Relaxed structures: Sn2GeSe6

Biaxial strain was applied to a sheet of Sn2GeSe6 in its plane. Positive strain is tensile. Only the atoms relaxed in the strained cells.

A sheet of Sn2GeSe6, relaxed in PBEsol+D3(BJ) (VASP):
9
Lattice="9.7905 0.0048 0 -0.6981 3.6261 0 0 0 16.2391" pbc="T T F"
Se 3.863 2.624 6.498
Se 0.949 0.183 6.588
Se 7.449 1.434 6.571
Sn 3.119 0.6 8.097
Ge -0.349 1.813 8.12
Sn 5.974 3.03 8.142
Se 5.229 1.007 9.741
Se 1.643 2.197 9.668
Se 8.143 3.448 9.651

A sheet of Sn2GeSe6, -1% biaxial strain in its plane, relaxed in r2SCAN (VASP):
9
Lattice="9.857 0.0016 0 -0.7041 3.6569 0 0 0 16.2391" pbc="T T F"
Se 3.882 2.644 6.509
Se 0.961 0.185 6.599
Se 7.496 1.443 6.58
Sn 3.139 0.604 8.102
Ge -0.352 1.828 8.12
Sn 6.014 3.054 8.137
Se 8.192 3.473 9.64
Se 5.271 1.015 9.73
Se 1.657 2.215 9.659

A sheet of Sn2GeSe6, -1% biaxial strain in its plane, relaxed in PBEsol (GPAW):
9
Lattice="9.7586 0.0019 0 -0.6969 3.6198 0 0 0 16.2391" pbc="T T F"
Se 3.845 2.617 6.495
Se 0.945 0.182 6.587
Se 7.425 1.43 6.567
Sn 3.108 0.598 8.101
Ge -0.348 1.81 8.12
Sn 5.954 3.023 8.138
Se 5.216 1.004 9.744
Se 1.637 2.192 9.672
Se 8.116 3.44 9.652

A sheet of Sn2GeSe6, -1% biaxial strain in its plane, relaxed in PBEsol+D3(BJ) (VASP):
9
Lattice="9.6929 0.0047 0 -0.6912 3.5901 0 0 0 16.2391" pbc="T T F"
Se 3.823 2.598 6.484
Se 0.941 0.181 6.581
Se 7.373 1.42 6.559
Sn 3.09 0.595 8.1
Ge -0.346 1.795 8.12
Sn 5.912 3 8.14
Se 1.628 2.175 9.68
Se 8.06 3.413 9.658
Se 5.179 0.997 9.755

A sheet of Sn2GeSe6, -0.5% biaxial strain in its plane, relaxed in r2SCAN (VASP):
9
Lattice="9.9068 0.0016 0 -0.7076 3.6753 0 0 0 16.2391" pbc="T T F"
Se 3.903 2.657 6.515
Se 0.965 0.186 6.603
Se 7.534 1.451 6.587
Sn 3.154 0.607 8.1
Ge -0.354 1.838 8.12
Sn 6.046 3.07 8.139
Se 8.234 3.491 9.636
Se 5.296 1.02 9.724
Se 1.665 2.226 9.653

A sheet of Sn2GeSe6, -0.5% biaxial strain in its plane, relaxed in PBEsol (GPAW):
9
Lattice="9.8078 0.0019 0 -0.7005 3.6381 0 0 0 16.2391" pbc="T T F"
Se 3.865 2.631 6.502
Se 0.949 0.183 6.591
Se 7.463 1.437 6.573
Sn 3.122 0.601 8.1
Ge -0.35 1.819 8.12
Sn 5.985 3.039 8.139
Se 8.158 3.457 9.648
Se 5.243 1.009 9.738
Se 1.644 2.203 9.666

A sheet of Sn2GeSe6, -0.5% biaxial strain in its plane, relaxed in PBEsol+D3(BJ) (VASP):
9
Lattice="9.7419 0.0047 0 -0.6947 3.6082 0 0 0 16.2391" pbc="T T F"
Se 3.843 2.611 6.491
Se 0.945 0.182 6.584
Se 7.411 1.427 6.566
Sn 3.104 0.598 8.098
Ge -0.347 1.804 8.12
Sn 5.943 3.015 8.141
Se 5.204 1.002 9.748
Se 1.636 2.186 9.674
Se 8.102 3.431 9.655

A sheet of Sn2GeSe6, +0.5% biaxial strain in its plane, relaxed in r2SCAN (VASP):
9
Lattice="10.0063 0.0016 0 -0.7147 3.7123 0 0 0 16.2391" pbc="T T F"
Se 3.943 2.684 6.528
Se 0.974 0.187 6.61
Se 7.611 1.465 6.599
Sn 3.183 0.613 8.097
Ge -0.357 1.856 8.12
Sn 6.108 3.101 8.142
Se 1.681 2.249 9.64
Se 8.318 3.526 9.629
Se 5.349 1.03 9.711

A sheet of Sn2GeSe6, +0.5% biaxial strain in its plane, relaxed in PBEsol (GPAW):
9
Lattice="9.9064 0.0019 0 -0.7075 3.6746 0 0 0 16.2391" pbc="T T F"
Se 3.903 2.657 6.515
Se 0.958 0.184 6.599
Se 7.54 1.452 6.586
Sn 3.151 0.607 8.098
Ge -0.354 1.837 8.12
Sn 6.048 3.07 8.141
Se 8.241 3.492 9.64
Se 5.295 1.02 9.724
Se 1.659 2.225 9.653

A sheet of Sn2GeSe6, +0.5% biaxial strain in its plane, relaxed in PBEsol+D3(BJ) (VASP):
9
Lattice="9.8398 0.0047 0 -0.7017 3.6445 0 0 0 16.2391" pbc="T T F"
Se 3.883 2.637 6.504
Se 0.954 0.184 6.592
Se 7.487 1.442 6.578
Sn 3.133 0.603 8.095
Ge -0.351 1.822 8.12
Sn 6.005 3.046 8.145
Se 8.185 3.466 9.647
Se 5.255 1.012 9.735
Se 1.651 2.208 9.661

A sheet of Sn2GeSe6, +1% biaxial strain in its plane, relaxed in r2SCAN (VASP):
9
Lattice="10.0561 0.0016 0 -0.7183 3.7308 0 0 0 16.2391" pbc="T T F"
Se 3.962 2.697 6.534
Se 0.979 0.188 6.614
Se 7.65 1.473 6.605
Sn 3.198 0.616 8.097
Ge -0.359 1.865 8.12
Sn 6.14 3.117 8.142
Se 1.688 2.26 9.634
Se 8.359 3.544 9.625
Se 5.376 1.035 9.705

A sheet of Sn2GeSe6, +1% biaxial strain in its plane, relaxed in PBEsol (GPAW):
9
Lattice="9.9557 0.0019 0 -0.711 3.6929 0 0 0 16.2391" pbc="T T F"
Se 3.923 2.67 6.522
Se 0.962 0.185 6.604
Se 7.578 1.459 6.592
Sn 3.166 0.61 8.098
Ge -0.356 1.846 8.12
Sn 6.079 3.085 8.142
Se 1.666 2.236 9.647
Se 8.283 3.51 9.636
Se 5.322 1.025 9.717

A sheet of Sn2GeSe6, +1% biaxial strain in its plane, relaxed in PBEsol+D3(BJ) (VASP):
9
Lattice="9.8888 0.0048 0 -0.7052 3.6626 0 0 0 16.2391" pbc="T T F"
Se 3.902 2.651 6.511
Se 0.958 0.184 6.597
Se 7.525 1.449 6.584
Sn 3.148 0.606 8.094
Ge -0.353 1.831 8.12
Sn 6.036 3.061 8.145
Se 8.226 3.483 9.643
Se 5.281 1.017 9.728
Se 1.659 2.219 9.655
